Relaxed structures: WCS

In WCS, every S atom was replaced by O, Se or Te. Each began in the structure of WCS, and the atoms and the lattice relaxed within its symmetry.

WCO (C2/m), unstable to distortion according to a learned potential, relaxed in r2SCAN (VASP):
{"group": "C2/m", "cell": {"a": 7.787, "b": 2.893, "c": 5.755, "beta": 118.72}, "sites": [["C", "4i", 0.1035, 0, 0.0379], ["O", "4i", 0.1065, 0.5, 0.4223], ["W", "4i", 0.1921, 0, 0.7374]]}

WCO (C2/m), unstable to distortion according to a learned potential, relaxed in PBE (VASP):
{"group": "C2/m", "cell": {"a": 7.875, "b": 2.903, "c": 5.767, "beta": 118.79}, "sites": [["C", "4i", 0.1022, 0, 0.0378], ["O", "4i", 0.1075, 0.5, 0.4243], ["W", "4i", 0.1932, 0, 0.7391]]}

WCSe (C2/m), held on the lattice of WCS, relaxed in r2SCAN (VASP):
{"group": "C2/m", "cell": {"a": 8.325, "b": 3.094, "c": 6.536, "beta": 122.13}, "sites": [["C", "4i", 0.0981, 0, 0.0291], ["Se", "4i", 0.0923, 0.5, 0.3863], ["W", "4i", 0.1989, 0, 0.7876]]}

WCSe (C2/m), held on the lattice of WCS, relaxed in PBE (VASP):
{"group": "C2/m", "cell": {"a": 8.392, "b": 3.09, "c": 6.533, "beta": 122.13}, "sites": [["C", "4i", 0.0968, 0, 0.0284], ["Se", "4i", 0.0926, 0.5, 0.3864], ["W", "4i", 0.1996, 0, 0.7887]]}
